Relaxed structures: BaCuBSe3

Films of BaCuBSe3 with (001) faces were cut to different thicknesses. Each has the bulk's composition, and bare surfaces. Indices refer to the conventional cell of the ordered crystal (C2/m). The in-plane lattice was held at the bulk's, and all atoms relaxed.

BaCuBSe3 (C2/m), relaxed in HSE06 (our DFT code):
{"group": "C2/m", "cell": {"a": 12.035, "b": 6.903, "c": 8.087, "beta": 114.47}, "sites": [["B", "4i", 0.0357, 0.5, 0.745], ["Ba", "4i", 0.1971, 0, 0.723], ["Cu", "4g", 0, 0.2042, 0], ["Se", "4i", 0.2102, 0.5, 0.829], ["Se", "8j", 0.0591, 0.256, 0.3046]]}

BaCuBSe3 (C2/m), relaxed in vdW-DF (SIESTA):
{"group": "C2/m", "cell": {"a": 12.379, "b": 7.082, "c": 8.215, "beta": 113.77}, "sites": [["B", "4i", 0.0287, 0.5, 0.7404], ["Ba", "4i", 0.1945, 0, 0.7255], ["Cu", "4g", 0, 0.1922, 0], ["Se", "4i", 0.2019, 0.5, 0.8259], ["Se", "8j", 0.0667, 0.2563, 0.3101]]}

The (001) surface of BaCuBSe3 (C2/m), 7.1 Å film, relaxed in HSE06 (our DFT code):
12
Lattice="6.9328 -0.0757 0 -3.429 6.0259 0 0 0 17.3415" pbc="T T F"
Se 2.985 0.196 6.408
Se 4.78 3.244 6.408
Ba 6.412 0.231 6.82
B -0.482 4.291 6.792
Se 1.127 3.343 7.332
Cu 2.857 0.576 8.671
Cu 4.386 3.173 8.671
Se 6.115 0.406 10.01
Ba 0.83 3.518 10.521
B -2.637 5.56 10.549
Se 2.462 0.504 10.934
Se 4.257 3.553 10.934

The (001) surface of BaCuBSe3 (C2/m), 7.1 Å film, relaxed in PBEsol (our DFT code):
12
Lattice="6.7424 0.0001 0 -3.2704 5.8961 0 0 0 17.3415" pbc="T T F"
Se 3.145 0.099 6.484
Se 4.911 3.098 6.484
Ba 6.483 0.153 6.938
B -0.169 4.07 6.892
Se 1.459 3.112 7.417
Cu 2.871 0.744 8.671
Cu 4.214 3.025 8.671
Se 5.626 0.658 9.925
Ba 0.602 3.616 10.403
B -2.76 5.596 10.45
Se 2.173 0.671 10.858
Se 3.939 3.67 10.858

The (001) surface of BaCuBSe3 (C2/m), 7.1 Å film, relaxed in r2SCAN (our DFT code):
12
Lattice="6.926 -0.0753 0 -3.4254 6.0201 0 0 0 17.3415" pbc="T T F"
Se 3.06 0.157 6.448
Se 4.848 3.193 6.448
Ba 6.489 0.182 6.845
B -0.404 4.241 6.839
Se 1.218 3.286 7.347
Cu 2.924 0.695 8.671
Cu 4.311 3.05 8.671
Se 6.017 0.46 9.995
Ba 0.746 3.564 10.497
B -2.713 5.6 10.503
Se 2.387 0.553 10.893
Se 4.175 3.589 10.893

The (001) surface of BaCuBSe3 (C2/m), 7.1 Å film, relaxed in vdW-DF (SIESTA):
12
Lattice="7.1207 -0.0837 0 -3.5271 6.1863 0 0 0 17.3415" pbc="T T F"
Se 2.999 0.244 6.317
Se 4.835 3.362 6.317
B -0.573 4.447 6.73
Ba 6.547 0.254 6.794
Se 1.074 3.477 7.296
Cu 2.993 0.69 8.671
Cu 4.442 3.15 8.671
Se 6.361 0.364 10.046
Ba 0.888 3.586 10.547
B -2.639 5.664 10.611
Se 2.6 0.478 11.024
Se 4.436 3.597 11.024

The (001) surface of BaCuBSe3 (C2/m), 14.1 Å film, relaxed in HSE06 (our DFT code):
24
Lattice="6.9328 -0.0757 0 -3.429 6.0259 0 0 0 24.409" pbc="T T F"
Se 2.812 0.294 6.228
Se 4.611 3.348 6.228
Ba 6.229 0.339 6.714
B -0.663 4.397 6.67
Se 0.908 3.472 7.334
Cu 2.686 0.743 8.474
Cu 4.157 3.241 8.474
Se 5.861 0.555 9.913
B -2.899 5.714 10.415
Ba 0.544 3.686 10.606
Se 2.231 0.645 10.724
Se 4.021 3.686 10.724
Se -0.091 2.013 13.685
Se 1.7 5.054 13.685
Ba 3.386 2.013 13.803
B 6.829 -0.015 13.994
Se -1.931 5.144 14.496
Cu -0.227 2.458 15.935
Cu 1.244 4.956 15.935
Se 3.022 2.227 17.074
B 4.593 1.302 17.739
Ba -2.299 5.36 17.694
Se -0.681 2.351 18.181
Se 1.118 5.405 18.181

The (001) surface of BaCuBSe3 (C2/m), 14.1 Å film, relaxed in PBEsol (our DFT code):
24
Lattice="6.7424 0.0001 0 -3.2704 5.8961 0 0 0 24.409" pbc="T T F"
Se 3.097 0.124 6.433
Se 4.865 3.128 6.433
B -0.227 4.104 6.905
Ba 6.428 0.185 6.969
Se 1.351 3.175 7.58
Cu 2.889 0.746 8.623
Cu 4.221 3.008 8.623
Se 5.562 0.695 9.983
B -2.828 5.636 10.467
Ba 0.522 3.663 10.657
Se 2.137 0.697 10.79
Se 3.899 3.689 10.79
Se -0.015 1.964 13.619
Se 1.747 4.957 13.619
Ba 3.362 1.99 13.751
B 6.712 0.018 13.942
Se -1.678 4.959 14.426
Cu -0.337 2.645 15.786
Cu 0.995 4.908 15.786
Se 2.533 2.479 16.829
Ba -2.544 5.469 17.44
B 4.111 1.549 17.504
Se -0.981 2.525 17.976
Se 0.788 5.529 17.976

The (001) surface of BaCuBSe3 (C2/m), 14.1 Å film, relaxed in r2SCAN (our DFT code):
24
Lattice="6.926 -0.0753 0 -3.4254 6.0201 0 0 0 24.409" pbc="T T F"
Se 2.853 0.273 6.3
Se 4.646 3.318 6.3
Ba 6.274 0.309 6.787
B -0.618 4.367 6.755
Se 0.964 3.435 7.399
Cu 2.736 0.836 8.51
Cu 4.097 3.147 8.51
Se 5.818 0.577 9.965
B -2.92 5.723 10.428
Ba 0.516 3.699 10.646
Se 2.213 0.661 10.73
Se 3.996 3.689 10.73
Se -0.07 2.005 13.679
Se 1.713 5.033 13.679
Ba 3.411 1.995 13.763
B 6.847 -0.029 13.981
Se -1.891 5.116 14.444
Cu -0.17 2.547 15.899
Cu 1.191 4.858 15.899
Se 2.963 2.258 17.01
Ba -2.347 5.385 17.622
B 4.545 1.327 17.654
Se -0.719 2.376 18.109
Se 1.074 5.421 18.109

The (001) surface of BaCuBSe3 (C2/m), 14.1 Å film, relaxed in vdW-DF (SIESTA):
24
Lattice="7.1207 -0.0837 0 -3.5271 6.1863 0 0 0 24.409" pbc="T T F"
Se 2.766 0.375 6.047
Se 4.607 3.502 6.047
B -0.808 4.585 6.515
Ba 6.307 0.395 6.598
Se 0.801 3.637 7.201
Cu 2.758 0.871 8.385
Cu 4.169 3.268 8.385
Se 6.073 0.533 9.872
B -2.937 5.839 10.404
Ba 0.572 3.772 10.545
Se 2.34 0.633 10.732
Se 4.175 3.749 10.732
Se -0.143 2.095 13.677
Se 1.692 5.212 13.677
Ba 3.459 2.072 13.864
B 6.969 0.005 14.005
Se -2.041 5.311 14.537
Cu -0.137 2.576 16.024
Cu 1.274 4.973 16.024
Se 3.23 2.207 17.208
Ba -2.275 5.449 17.811
B 4.84 1.259 17.894
Se -0.575 2.342 18.362
Se 1.266 5.47 18.362

The (001) surface of BaCuBSe3 (C2/m), 21.2 Å film, relaxed in HSE06 (our DFT code):
36
Lattice="6.9328 -0.0757 0 -3.429 6.0259 0 0 0 31.4765" pbc="T T F"
Se 2.728 0.343 6.115
Se 4.527 3.398 6.115
B -0.744 4.445 6.547
Ba 6.144 0.389 6.58
Se 0.834 3.516 7.188
Cu 2.586 0.808 8.358
Cu 4.051 3.297 8.358
Se 5.746 0.623 9.766
B -3.018 5.784 10.286
Ba 0.427 3.755 10.448
Se 2.109 0.716 10.605
Se 3.901 3.758 10.605
Se -0.261 2.108 13.507
Se 1.534 5.156 13.507
Ba 3.206 2.119 13.702
B 6.657 0.087 13.873
Se -2.137 5.265 14.49
Cu -0.404 2.614 15.738
Cu 1.022 5.036 15.738
Se 2.755 2.384 16.987
B 4.323 1.461 17.603
Ba -2.588 5.531 17.774
Se -0.916 2.493 17.969
Se 0.879 5.542 17.969
Se 1.938 0.908 20.871
Se 3.65 3.815 20.871
Ba 0.192 3.894 21.029
B 3.637 1.865 21.191
Se 5.234 0.925 21.711
Cu 1.462 0.815 23.119
Cu 3.5 4.277 23.119
Se -0.215 4.134 24.289
Ba 4.836 1.159 24.896
B 1.363 3.204 24.929
Se 1.32 1.28 25.362
Se 3.025 4.175 25.362

The (001) surface of BaCuBSe3 (C2/m), 21.2 Å film, relaxed in PBEsol (our DFT code):
36
Lattice="6.7424 0.0001 0 -3.2704 5.8961 0 0 0 31.4765" pbc="T T F"
Se 3.072 0.139 6.434
Se 4.84 3.142 6.434
B -0.248 4.117 6.895
Ba 6.408 0.197 6.953
Se 1.337 3.183 7.546
Cu 2.869 0.756 8.628
Cu 4.203 3.02 8.628
Se 5.536 0.71 9.96
B -2.855 5.652 10.457
Ba 0.494 3.679 10.614
Se 2.107 0.715 10.791
Se 3.869 3.707 10.791
Se -0.086 2.001 13.564
Se 1.681 5.001 13.564
Ba 3.284 2.037 13.791
B 6.64 0.061 13.951
Se -1.79 5.025 14.561
Cu -0.318 2.647 15.738
Cu 1.002 4.891 15.738
Se 2.474 2.513 16.915
B 4.057 1.581 17.526
Ba -2.6 5.501 17.685
Se -0.997 2.537 17.912
Se 0.77 5.537 17.912
Se 1.847 0.927 20.685
Se 3.557 3.831 20.685
Ba 0.19 3.859 20.863
B 3.539 1.886 21.019
Se 5.16 0.932 21.517
Cu 1.085 0.886 22.849
Cu 3.224 4.518 22.849
Se -0.653 4.355 23.93
Ba 4.289 1.445 24.524
B 0.932 3.421 24.582
Se 0.882 1.503 25.043
Se 2.586 4.396 25.043

The (001) surface of BaCuBSe3 (C2/m), 21.2 Å film, relaxed in r2SCAN (our DFT code):
36
Lattice="6.926 -0.0753 0 -3.4254 6.0201 0 0 0 31.4765" pbc="T T F"
Se 2.769 0.322 6.227
Se 4.562 3.367 6.227
Ba 6.193 0.357 6.686
B -0.698 4.414 6.669
Se 0.892 3.478 7.285
Cu 2.645 0.889 8.437
Cu 4.006 3.201 8.437
Se 5.717 0.636 9.851
B -3.025 5.784 10.339
Ba 0.41 3.762 10.519
Se 2.106 0.723 10.656
Se 3.889 3.753 10.656
Se -0.23 2.093 13.54
Se 1.559 5.13 13.54
Ba 3.238 2.096 13.719
B 6.685 0.067 13.906
Se -2.086 5.231 14.493
Cu -0.362 2.682 15.738
Cu 0.98 4.96 15.738
Se 2.704 2.411 16.983
B 4.285 1.48 17.57
Ba -2.62 5.546 17.757
Se -0.941 2.512 17.937
Se 0.848 5.549 17.937
Se 1.938 0.899 20.82
Se 3.655 3.814 20.82
Ba 0.208 3.881 20.957
B 3.643 1.858 21.138
Se 5.252 0.91 21.626
Cu 1.399 0.733 23.039
Cu 3.538 4.366 23.039
Se -0.274 4.164 24.192
Ba 4.777 1.19 24.79
B 1.316 3.228 24.808
Se 1.274 1.299 25.249
Se 2.982 4.2 25.249

The (001) surface of BaCuBSe3 (C2/m), 21.2 Å film, relaxed in vdW-DF (SIESTA):
36
Lattice="7.1207 -0.0837 0 -3.5271 6.1863 0 0 0 31.4765" pbc="T T F"
Se 2.443 0.565 5.825
Se 4.284 3.692 5.825
B -1.128 4.774 6.284
Ba 5.989 0.583 6.359
Se 0.485 3.824 6.954
Cu 2.464 1.051 8.163
Cu 3.87 3.437 8.163
Se 5.813 0.687 9.628
B -3.202 5.995 10.176
Ba 0.306 3.929 10.296
Se 2.074 0.79 10.512
Se 3.909 3.906 10.512
Se -0.419 2.25 13.409
Se 1.422 5.377 13.409
Ba 3.177 2.239 13.665
B 6.698 0.165 13.788
Se -2.345 5.49 14.426
Cu -0.377 2.75 15.738
Cu 1.006 5.098 15.738
Se 2.974 2.358 17.05
B 4.578 1.413 17.688
Ba -2.548 5.61 17.812
Se -0.794 2.471 18.067
Se 1.047 5.598 18.067
Se 2.082 0.872 20.965
Se 3.841 3.859 20.965
Ba 0.323 3.919 21.18
B 3.83 1.854 21.3
Se 5.464 0.892 21.849
Cu 1.691 0.611 23.314
Cu 3.88 4.327 23.314
Se 0.143 4.025 24.522
Ba 5.288 0.996 25.117
B 1.757 3.075 25.192
Se 1.713 1.097 25.652
Se 3.465 4.073 25.652
